Relaxed structures: SnS

Biaxial strain was applied to SnS in the (010) plane. Positive strain is tensile. The atoms and the rest of the lattice relaxed, so that the only stress is the imposed one.

SnS (Imm2), -2.4% biaxial strain in the (010) plane, relaxed in rev-vdW-DF2 (VASP):
{"group": "Pmn2_1", "cell": {"a": 4.013, "b": 5.841, "c": 4.02}, "sites": [["S", "2a", 0, 0.7502, 0.6249], ["Sn", "2a", 0, 0.2499, 0.6251]]}

SnS (Imm2), -2.4% biaxial strain in the (010) plane, relaxed in optB88-vdW (SIESTA):
{"group": "P4/nmm", "origin": 2, "cell": {"a": 4.076, "c": 5.931}, "sites": [["S", "2c", 0.25, 0.25, 0.7499], ["Sn", "2c", 0.25, 0.25, 0.25]]}

SnS (Imm2), -1.2% biaxial strain in the (010) plane, relaxed in rev-vdW-DF2 (VASP):
{"group": "Immm", "cell": {"a": 4.062, "b": 4.07, "c": 5.826}, "sites": [["S", "2d", 0, 0.5, 0], ["Sn", "2b", 0, 0.5, 0.5]]}

SnS (Imm2), -1.2% biaxial strain in the (010) plane, relaxed in optB88-vdW (SIESTA):
{"group": "I4/mmm", "cell": {"a": 4.126, "c": 5.917}, "sites": [["S", "2b", 0, 0, 0.5], ["Sn", "2a", 0, 0, 0]]}

SnS (Imm2), +1.2% biaxial strain in the (010) plane, relaxed in rev-vdW-DF2 (VASP):
{"group": "Pmn2_1", "cell": {"a": 4.161, "b": 5.819, "c": 4.168}, "sites": [["S", "2a", 0, 0.7603, 0.605], ["Sn", "2a", 0, 0.2443, 0.645]]}

SnS (Imm2), +2.4% biaxial strain in the (010) plane, relaxed in rev-vdW-DF2 (VASP) (doubtful):
{"group": "Pmn2_1", "cell": {"a": 4.21, "b": 5.911, "c": 4.218}, "sites": [["S", "2a", 0, 0.781, 0.5958], ["Sn", "2a", 0, 0.2352, 0.6542]]}

SnS (Imm2), +2.4% biaxial strain in the (010) plane, other dimensions held, relaxed in rev-vdW-DF2 (VASP):
{"group": "Pmn2_1", "cell": {"a": 4.21, "b": 5.813, "c": 4.218}, "sites": [["S", "2a", 0, 0.768, 0.597], ["Sn", "2a", 0, 0.2408, 0.653]]}
